Relaxed structures: In4P3Sb

In In4P3Sb, one Sb atom in 4 was replaced by Ge, Sn or Te. All runs used one cell of 32 atoms, in which the atoms and the lattice relaxed.

In4P3Sb (P1), relaxed in HISS:
32
Lattice="7.0581 -6.3784 0.0043 5.7759 2.1269 7.2694 -1.2842 -8.506 7.2656" pbc="T T T"
In 7 -6.379 0.132
P 0.637 -2.126 1.349
In 3.156 -2.126 1.821
P 3.812 -4.252 3.131
In 6.33 -8.506 3.467
In 6.33 -4.253 3.467
Sb 7.082 -10.632 5.007
Sb 7.082 -6.379 5.006
Sb 7.083 -2.126 5.006
In 2.758 -8.505 5.487
In 9.818 -6.378 5.491
In 2.759 -4.252 5.487
P 3.231 -10.631 6.877
P 3.231 -6.378 6.877
P 10.29 -4.251 6.881
P 3.232 -2.126 6.876
In 5.716 -10.632 7.397
In 5.717 -6.379 7.397
In 5.717 -2.126 7.397
P 6.411 -12.758 8.619
P 6.412 -8.505 8.619
P 6.412 -4.252 8.619
In 8.931 -8.505 9.09
In 1.872 -6.379 9.086
In 8.931 -4.252 9.09
P 9.587 -10.631 10.401
P 2.528 -8.505 10.397
P 9.587 -6.378 10.401
In 5.047 -8.506 10.732
In 5.047 -4.253 10.732
Sb 5.799 -6.379 12.272
In 8.534 -10.631 12.756

In4P3Sb (P1), relaxed in HSE06:
32
Lattice="7.1048 -6.4206 0.004 5.8136 2.1406 7.3171 -1.2926 -8.5618 7.3136" pbc="T T T"
In 7.045 -6.421 0.133
P 0.642 -2.14 1.358
In 3.177 -2.14 1.832
P 3.837 -4.28 3.151
In 6.372 -8.561 3.49
In 6.372 -4.281 3.49
Sb 7.128 -10.701 5.04
Sb 7.129 -6.42 5.04
Sb 7.129 -2.14 5.04
In 2.777 -8.561 5.522
In 9.883 -6.42 5.526
In 2.778 -4.281 5.522
P 3.251 -10.701 6.921
P 3.252 -6.421 6.921
P 10.357 -4.28 6.925
P 3.252 -2.14 6.921
In 5.753 -10.702 7.446
In 5.753 -6.421 7.446
In 5.753 -2.141 7.446
P 6.454 -12.842 8.676
P 6.454 -8.561 8.676
P 6.455 -4.28 8.676
In 8.99 -8.561 9.15
In 1.885 -6.422 9.146
In 8.99 -4.281 9.149
P 9.65 -10.701 10.468
P 2.545 -8.562 10.464
P 9.651 -6.421 10.468
In 5.08 -8.562 10.803
In 5.081 -4.281 10.803
Sb 5.837 -6.421 12.354
In 8.591 -10.701 12.839

Ge substituting for Sb in In4P3Sb (P1), 1 in 4, relaxed in r2SCAN:
32
Lattice="7.1246 -6.3246 0.0134 5.8423 2.1119 7.3688 -1.2627 -8.4072 7.325" pbc="T T T"
In 7.049 -6.334 0.135
P 0.658 -2.104 1.393
In 3.197 -2.104 1.843
P 3.878 -4.215 3.184
In 6.422 -8.247 3.546
In 6.408 -4.367 3.554
Sb 7.17 -10.481 5.076
Ge 7.189 -6.318 5.12
Sb 7.163 -2.15 5.084
In 2.829 -8.406 5.527
In 9.767 -6.322 5.541
In 2.808 -4.207 5.549
P 3.297 -10.521 6.948
P 3.312 -6.31 6.957
P 10.392 -4.236 6.983
P 3.273 -2.085 6.954
In 5.855 -6.3 7.341
In 5.795 -10.524 7.494
In 5.767 -2.081 7.491
P 6.51 -12.645 8.736
P 6.512 -8.395 8.709
P 6.495 -4.212 8.708
In 9.048 -8.412 9.191
In 1.93 -6.316 9.163
In 9.023 -4.195 9.202
P 9.706 -10.525 10.532
P 2.578 -8.411 10.525
P 9.732 -6.299 10.535
In 5.105 -8.418 10.804
In 5.111 -4.171 10.814
Sb 5.905 -6.305 12.42
In 8.66 -10.528 12.91

Ge substituting for Sb in In4P3Sb (P1), 1 in 4, relaxed in PBEsol:
32
Lattice="7.0889 -6.2964 0.0139 5.8142 2.1031 7.3212 -1.2583 -8.3727 7.2791" pbc="T T T"
In 7.012 -6.305 0.138
P 0.656 -2.096 1.384
In 3.181 -2.095 1.832
P 3.86 -4.195 3.163
In 6.388 -8.212 3.527
In 6.377 -4.348 3.536
Sb 7.133 -10.437 5.041
Sb 7.129 -2.137 5.048
Ge 7.155 -6.29 5.087
In 2.816 -8.371 5.492
In 9.722 -6.294 5.508
In 2.792 -4.19 5.513
P 3.278 -10.476 6.904
P 3.293 -6.284 6.914
P 10.34 -4.218 6.939
P 3.256 -2.076 6.909
In 5.82 -6.274 7.297
In 5.764 -10.481 7.447
In 5.738 -2.072 7.444
P 6.481 -8.358 8.649
P 6.466 -4.196 8.648
P 6.477 -12.59 8.682
In 9.002 -8.376 9.133
In 1.917 -6.29 9.106
In 8.978 -4.176 9.146
P 9.655 -10.481 10.465
P 2.562 -8.375 10.459
P 9.684 -6.273 10.466
In 5.078 -8.381 10.736
In 5.084 -4.156 10.744
Sb 5.878 -6.278 12.341
In 8.616 -10.483 12.83

Ge substituting for Sb in In4P3Sb (P1), 1 in 4, relaxed in r2SCAN+D3(BJ):
32
Lattice="7.0918 -6.2927 0.0132 5.8155 2.1015 7.3343 -1.2568 -8.3647 7.2904" pbc="T T T"
In 7.017 -6.302 0.133
P 0.656 -2.094 1.387
In 3.182 -2.094 1.835
P 3.86 -4.194 3.169
In 6.392 -8.203 3.529
In 6.379 -4.347 3.538
Sb 7.138 -10.427 5.052
Ge 7.158 -6.286 5.097
Sb 7.132 -2.14 5.059
In 2.818 -8.363 5.501
In 9.723 -6.29 5.515
In 2.796 -4.186 5.522
P 3.281 -10.468 6.916
P 3.296 -6.279 6.926
P 3.257 -2.074 6.922
P 10.344 -4.215 6.951
In 5.827 -6.268 7.306
In 5.768 -10.471 7.458
In 5.74 -2.07 7.455
P 6.481 -12.581 8.695
P 6.482 -8.351 8.667
P 6.466 -4.192 8.666
In 9.006 -8.369 9.147
In 1.92 -6.284 9.12
In 8.98 -4.174 9.159
P 9.66 -10.472 10.482
P 2.565 -8.368 10.477
P 9.687 -6.268 10.485
In 5.081 -8.375 10.753
In 5.087 -4.149 10.762
Sb 5.881 -6.272 12.362
In 8.622 -10.475 12.85

Ge substituting for Sb in In4P3Sb (P1), 1 in 4, relaxed in HSE06:
32
Lattice="7.1157 -6.3063 0.0197 5.8423 2.1068 7.377 -1.2582 -8.3869 7.3296" pbc="T T T"
In 7.041 -6.314 0.138
P 0.657 -2.097 1.391
In 3.196 -2.098 1.847
P 3.873 -4.205 3.19
In 6.41 -8.227 3.544
In 6.402 -4.356 3.55
Sb 7.165 -10.448 5.086
Ge 7.186 -6.301 5.137
Sb 7.159 -2.15 5.096
In 2.827 -8.383 5.535
In 9.769 -6.301 5.554
In 2.809 -4.194 5.555
P 3.296 -10.492 6.954
P 3.308 -6.293 6.963
P 10.388 -4.219 6.996
P 3.275 -2.079 6.962
In 5.847 -6.286 7.358
In 5.791 -10.495 7.5
In 5.766 -2.078 7.5
P 6.508 -12.61 8.743
P 6.508 -8.375 8.723
P 6.492 -4.201 8.722
In 9.043 -8.391 9.204
In 1.935 -6.301 9.172
In 9.018 -4.184 9.214
P 9.701 -10.496 10.549
P 2.583 -8.391 10.535
P 9.723 -6.282 10.55
In 5.108 -8.401 10.818
In 5.113 -4.16 10.827
Sb 5.908 -6.289 12.432
In 8.658 -10.499 12.925

Sn substituting for Sb in In4P3Sb (P1), 1 in 4, spin-polarized, relaxed in r2SCAN:
32
Lattice="7.1551 -6.3328 0.0214 5.8731 2.1121 7.4147 -1.2705 -8.4298 7.378" pbc="T T T"
In 7.104 -6.326 0.131
P 0.667 -2.114 1.348
In 3.201 -2.095 1.854
P 3.847 -4.216 3.194
In 6.403 -8.331 3.463
In 6.379 -4.31 3.465
Sb 7.204 -10.454 5.118
Sb 7.203 -2.204 5.118
Sn 7.227 -6.323 5.178
In 2.83 -8.426 5.578
In 9.947 -6.334 5.608
In 2.821 -4.212 5.596
P 3.301 -10.545 7
P 3.286 -6.323 7.025
P 3.323 -2.107 7.02
P 10.474 -4.226 7.05
In 5.81 -10.526 7.526
In 5.808 -6.317 7.517
In 5.82 -2.13 7.537
P 6.551 -12.645 8.765
P 6.534 -8.434 8.8
P 6.52 -4.22 8.822
In 9.08 -8.445 9.251
In 1.936 -6.327 9.254
In 9.062 -4.219 9.258
P 9.76 -10.54 10.621
P 2.628 -8.436 10.594
P 9.74 -6.33 10.6
In 5.158 -8.469 10.914
In 5.142 -4.167 10.936
Sb 5.936 -6.324 12.496
In 8.701 -10.558 13

Sn substituting for Sb in In4P3Sb (P1), 1 in 4, spin-polarized, relaxed in PBEsol:
32
Lattice="7.1275 -6.2845 0.0259 5.8554 2.0964 7.3971 -1.2608 -8.3652 7.3553" pbc="T T T"
In 7.074 -6.276 0.131
P 0.671 -2.097 1.339
In 3.191 -2.078 1.85
P 3.83 -4.185 3.189
In 6.376 -8.254 3.442
In 6.349 -4.292 3.447
Sb 7.183 -10.356 5.111
Sb 7.18 -2.203 5.107
Sn 7.21 -6.275 5.181
In 2.829 -8.362 5.563
In 9.924 -6.286 5.597
In 2.818 -4.179 5.581
P 3.289 -10.466 6.984
P 3.273 -6.275 7.009
P 10.436 -4.195 7.039
P 3.314 -2.089 7.004
In 5.786 -10.446 7.507
In 5.778 -6.27 7.505
In 5.8 -2.116 7.517
P 6.536 -12.548 8.742
P 6.517 -8.37 8.778
P 6.501 -4.19 8.802
In 9.051 -8.38 9.228
In 1.935 -6.277 9.23
In 9.031 -4.187 9.235
P 9.729 -10.458 10.6
P 2.626 -8.37 10.568
P 9.708 -6.281 10.578
In 5.145 -8.41 10.882
In 5.126 -4.124 10.906
Sb 5.927 -6.274 12.464
In 8.678 -10.479 12.967

Sn substituting for Sb in In4P3Sb (P1), 1 in 4, spin-polarized, relaxed in r2SCAN+D3(BJ):
32
Lattice="7.1233 -6.2997 0.0226 5.848 2.1007 7.3817 -1.2643 -8.3865 7.3452" pbc="T T T"
In 7.074 -6.292 0.129
P 0.668 -2.104 1.337
In 3.187 -2.084 1.847
P 3.827 -4.196 3.181
In 6.373 -8.282 3.44
In 6.348 -4.293 3.45
Sb 7.173 -10.388 5.098
Sb 7.174 -2.198 5.094
Sn 7.198 -6.295 5.159
In 2.821 -8.383 5.554
In 9.907 -6.302 5.584
In 2.809 -4.19 5.571
P 3.285 -10.491 6.971
P 3.269 -6.291 6.996
P 10.428 -4.205 7.022
P 3.309 -2.096 6.99
In 5.783 -10.473 7.495
In 5.779 -6.286 7.485
In 5.796 -2.122 7.5
P 6.524 -12.58 8.729
P 6.506 -8.391 8.763
P 6.492 -4.2 8.783
In 9.039 -8.402 9.209
In 1.928 -6.295 9.215
In 9.02 -4.198 9.216
P 2.618 -8.392 10.548
P 9.717 -10.485 10.576
P 9.695 -6.298 10.554
In 5.137 -8.427 10.868
In 5.12 -4.14 10.889
Sb 5.914 -6.289 12.44
In 8.665 -10.505 12.943

Te substituting for Sb in In4P3Sb (P1), 1 in 4, relaxed in r2SCAN:
32
Lattice="7.1115 -6.4393 -0.0147 5.8096 2.1579 7.3751 -1.3164 -8.5904 7.3794" pbc="T T T"
In 7.042 -6.438 0.101
P 0.637 -2.137 1.372
In 3.189 -2.154 1.831
P 3.814 -4.309 3.169
In 6.339 -8.658 3.459
In 6.345 -4.215 3.455
Sb 7.134 -10.732 5.09
Te 7.128 -6.437 5.081
Sb 7.14 -2.144 5.09
In 2.777 -8.599 5.571
In 10.022 -6.429 5.562
In 2.801 -4.282 5.564
P 3.22 -10.745 6.974
P 3.221 -6.441 6.963
P 10.336 -4.276 6.965
P 3.218 -2.143 6.987
In 5.722 -10.738 7.499
In 5.731 -2.128 7.501
In 5.687 -6.434 7.593
P 6.441 -12.894 8.735
P 6.441 -8.593 8.743
P 6.442 -4.274 8.741
In 8.989 -8.575 9.219
In 1.882 -6.427 9.218
In 8.99 -4.289 9.201
P 9.635 -10.726 10.532
P 2.506 -8.591 10.532
P 9.617 -6.421 10.553
In 5.053 -8.588 10.887
In 5.063 -4.278 10.892
Sb 5.815 -6.435 12.453
In 8.607 -10.721 12.919

Te substituting for Sb in In4P3Sb (P1), 1 in 4, relaxed in PBEsol:
32
Lattice="7.0748 -6.3999 -0.0142 5.7815 2.1462 7.3356 -1.3099 -8.5387 7.3381" pbc="T T T"
In 7.003 -6.399 0.101
P 0.637 -2.123 1.364
In 3.173 -2.142 1.823
P 3.794 -4.283 3.152
In 6.307 -8.604 3.442
In 6.315 -4.192 3.438
Sb 7.099 -10.67 5.066
Te 7.095 -6.398 5.056
Sb 7.107 -2.128 5.066
In 2.764 -8.546 5.54
In 9.968 -6.388 5.53
In 2.789 -4.255 5.533
P 3.2 -10.68 6.936
P 3.201 -6.401 6.924
P 10.282 -4.247 6.928
P 3.198 -2.129 6.95
In 5.69 -10.675 7.462
In 5.659 -6.395 7.548
In 5.698 -2.11 7.462
P 6.412 -12.818 8.686
P 6.411 -8.542 8.693
P 6.412 -4.245 8.69
In 8.943 -8.52 9.17
In 1.873 -6.387 9.167
In 8.944 -4.262 9.151
P 9.586 -10.659 10.474
P 2.493 -8.538 10.472
P 9.567 -6.38 10.497
In 5.027 -8.536 10.823
In 5.038 -4.251 10.827
Sb 5.788 -6.396 12.385
In 8.567 -10.653 12.848

Te substituting for Sb in In4P3Sb (P1), 1 in 4, relaxed in r2SCAN+D3(BJ):
32
Lattice="7.0755 -6.4047 -0.0129 5.7813 2.1455 7.3401 -1.311 -8.5477 7.347" pbc="T T T"
In 7.005 -6.403 0.102
P 0.634 -2.125 1.367
In 3.172 -2.146 1.821
P 3.793 -4.288 3.154
In 6.305 -8.61 3.447
In 6.313 -4.192 3.441
Sb 7.1 -10.674 5.072
Te 7.095 -6.401 5.062
Sb 7.106 -2.131 5.07
In 2.764 -8.557 5.547
In 9.974 -6.396 5.536
In 2.79 -4.262 5.539
P 3.201 -10.692 6.944
P 3.203 -6.409 6.931
P 10.282 -4.254 6.934
P 3.199 -2.133 6.956
In 5.693 -10.685 7.468
In 5.701 -2.117 7.468
In 5.659 -6.402 7.559
P 6.409 -12.829 8.698
P 6.409 -8.55 8.703
P 6.41 -4.252 8.7
In 8.942 -8.532 9.178
In 1.872 -6.397 9.173
In 8.944 -4.269 9.158
P 9.584 -10.672 10.484
P 2.49 -8.549 10.482
P 9.566 -6.389 10.505
In 5.026 -8.544 10.837
In 5.037 -4.255 10.841
Sb 5.787 -6.403 12.397
In 8.566 -10.669 12.861

Te substituting for Sb in In4P3Sb (P1), 1 in 4, relaxed in HSE06:
32
Lattice="7.1114 -6.4487 0.0084 5.8063 2.131 7.3589 -1.2973 -8.6085 7.3852" pbc="T T T"
In 7.04 -6.452 0.123
P 0.638 -2.138 1.374
In 3.189 -2.167 1.838
P 3.818 -4.316 3.176
In 6.345 -8.676 3.484
In 6.345 -4.235 3.468
Sb 7.145 -10.747 5.109
Te 7.132 -6.451 5.089
Sb 7.139 -2.158 5.089
In 2.789 -8.624 5.586
In 10.025 -6.465 5.58
In 2.809 -4.309 5.568
P 3.236 -10.766 6.987
P 3.233 -6.463 6.965
P 10.336 -4.306 6.966
P 3.224 -2.165 6.978
In 5.734 -10.77 7.515
In 5.732 -2.162 7.496
In 5.695 -6.467 7.598
P 6.449 -4.304 8.737
P 6.456 -12.921 8.753
P 6.452 -8.621 8.751
In 8.998 -8.615 9.233
In 1.895 -6.458 9.22
In 8.996 -4.33 9.204
P 9.645 -10.761 10.546
P 2.521 -8.617 10.535
P 9.625 -6.457 10.556
In 5.065 -8.624 10.894
In 5.071 -4.314 10.886
Sb 5.828 -6.468 12.445
In 8.622 -10.773 12.93
